Relaxed structures: SO2

In SO2, every S atom was replaced by Se or Te. Each began in the structure of SO2, and the atoms and the lattice relaxed within its symmetry.

SO2 (P1), relaxed in rev-vdW-DF2 (VASP):
6
Lattice="3.8805 0.1104 -0.0741 -1.754 4.6055 -0.0183 -0.8892 -0.4167 5.9297" pbc="T T T"
O 1.219 4.283 0.958
O 0.994 1.604 2.846
S -0.167 2.465 2.751
O -0.337 3.466 3.793
O -0.845 0.915 5.546
S -2.612 4.121 5.907

SO2 (P1), relaxed in r2SCAN+D3(BJ) (VASP):
6
Lattice="3.9088 0.0802 -0.0986 -1.8012 4.5622 -0.0102 -0.9324 -0.4103 5.8052" pbc="T T T"
S 2.137 4.539 -0.09
O 1.167 4.276 0.947
S -0.221 2.433 2.673
O 0.948 1.61 2.785
O -0.434 3.421 3.699
O -0.789 0.851 5.398

SO2 (P1), relaxed in LDA (SIESTA):
6
Lattice="3.4903 0.0762 -0.1455 -1.609 4.2967 -0.0093 -0.9163 -0.4179 5.3437" pbc="T T T"
O 0.935 3.998 0.921
S -0.237 2.281 2.347
O 0.929 1.429 2.562
O -0.494 3.275 3.408
O -0.759 0.844 4.958
S 0.987 3.807 5.161

SeO2 (P1), relaxed in rev-vdW-DF2 (VASP):
6
Lattice="4.2101 -0.5475 0.2865 -2.6874 4.6918 -0.0885 -0.3632 -0.1459 5.1961" pbc="T T T"
O -0.162 3.703 1.143
Se -0.118 2.33 2.399
O 1.502 2.061 2.514
O -0.354 3.622 3.719
O -0.26 0.976 4.984
Se 0.847 3.525 5.112

SeO2 (P1), relaxed in r2SCAN+D3(BJ) (VASP):
6
Lattice="4.2259 -0.5544 0.2839 -2.707 4.684 -0.0747 -0.3604 -0.1285 5.1255" pbc="T T T"
O -0.162 3.672 1.133
Se -0.103 2.338 2.383
O 1.502 2.093 2.49
O -0.342 3.607 3.679
O -0.287 0.984 4.914
Se 0.832 3.534 5.056

TeO2 (C2), relaxed in rev-vdW-DF2 (VASP):
{"group": "C2", "cell": {"a": 7.225, "b": 4.678, "c": 5.384, "beta": 94.45}, "sites": [["O", "2a", 0, 0.8766, 0], ["O", "2b", 0, 0.8715, 0.5], ["O", "4c", 0.1794, 0.4481, 0.1867], ["Te", "4c", 0.1419, 0.6496, 0.7718]]}

TeO2 (C2), relaxed in r2SCAN+D3(BJ) (VASP):
{"group": "C2", "cell": {"a": 7.467, "b": 4.584, "c": 5.32, "beta": 95.01}, "sites": [["O", "2a", 0, 0.8698, 0], ["O", "2b", 0, 0.8736, 0.5], ["O", "4c", 0.1897, 0.4465, 0.1869], ["Te", "4c", 0.1378, 0.6535, 0.7714]]}
